Tetragonal Fe2PtNi from first principles

The starting structure is a calculated one from the Alexandria database (agm003164965).

How was it computed?
The geometry is from PBEsol (our DFT code, 420 eV cutoff) under symmetry constraints. Single-point runs followed with the hybrid HSE06 (our DFT code) and r2SCAN (VASP). Values from the machine-learned potential PET-OMat-S follow a separate relaxation.

Computing times, on virtual CPUs of a shared AMD EPYC server
Method | k-points | One run
PBEsol (our DFT code) | 13×13×13 | 1.8 min on 1 CPU
r2SCAN (VASP) | 13×13×13 | not given
TM (VASP) | 13×13×13 | not given
HSE06 (our DFT code) | 12×12×12 | 2.3 min on 16 CPUs
HSEsol (our DFT code) | 12×12×12 | 3.3 min on 16 CPUs
PET-OMat-S | n/a | under 1 s on 1 CPU
PBEsol+DMFT (w2dynamics) | 10×10×10 | not given
One run is the wall time to compute the 4-atom cell from scratch, at fixed geometry with those k-points, plus any analysis of its bands, orbitals and charges, which differs between methods. DMFT's k-points and times are for primitive cells, which can have fewer atoms, and one run covers its bands and all the iterations of its loop.

HSE06 tends to make a metal's bands too wide and its moments too large, so a GGA is often nearer to measurement. The density of states is a broadened average over interpolated bands, and can be 20% or more from the value at the Fermi level itself. Bulk Fe2PtNi was computed with parallel spins. At its relaxed geometry under PBEsol, the lower of two antiparallel starts ends within 15 meV per magnetic atom, so the true order is left open.

What does the calculation predict?
Formation energy (eV/atom): PBEsol gives −0.100, PET-OMat-S gives −0.128
Spin moment per atom (μB): PBEsol gives 1.63, HSE06 gives 1.94, r2SCAN gives 1.79
Volume per atom (Å³): PBEsol gives 12.19, PET-OMat-S gives 12.68
Bulk modulus (GPa): PBEsol gives 216, PET-OMat-S gives 177
Density of states at E_F (states/eV per atom): PBEsol gives 0.94, HSE06 gives 0.41, r2SCAN gives 0.71
Shear modulus (GPa): PBEsol gives 90, PET-OMat-S gives 66

It has no band gap in PBEsol, and the states at the Fermi level are mainly Fe d. It has none in HSE06 or HSEsol either. The force field EAM has no result, as it relaxes the parent to another structure. Dynamical mean-field theory (PBEsol+DMFT in w2dynamics; U = 6.6 eV and J = 0.82 eV on Fe d; U = 8.5 eV and J = 0.93 eV on Ni d) describes the paramagnet at 600 K. Such results depend on U and J. The paramagnet is a bad metal, in which d electrons of Fe scatter too strongly to form quasiparticles, so it has no mass enhancement. It has unscreened d moments of up to 2.3 μB.

What is known of its stability?
At 0 K, PBEsol finds no imaginary vibration at the zone centre.

Where are the atoms?
The crystal is tetragonal (I-4m2). Its primitive cell in fractional coordinates:
a, b, c = 4.473, 4.473, 4.473 Å; α, β, γ = 131.8°, 131.8°, 70.55°
Fe 0 0 0
Fe 0.25 0.75 0.5
Ni 0.5 0.5 0
Pt 0.75 0.25 0.5